Relaxed structures: Pb2ZrTiO6

In Pb2ZrTiO6, every Zr atom was replaced by Sn or Hf. Each began in the structure of Pb2ZrTiO6, and the atoms and the lattice relaxed within its symmetry.

Pb2SnTiO6 (Amm2), relaxed in PBE (VASP):
{"group": "Amm2", "cell": {"a": 7.993, "b": 5.805, "c": 5.953}, "sites": [["O", "4c", 0.2406, 0, 0.5536], ["O", "4d", 0, 0.2488, 0.2974], ["O", "4e", 0.5, 0.2333, 0.7936], ["Pb", "4c", 0.2434, 0, 0.9611], ["Sn", "2b", 0.5, 0, 0.5171], ["Ti", "2a", 0, 0, 0.4857]]}
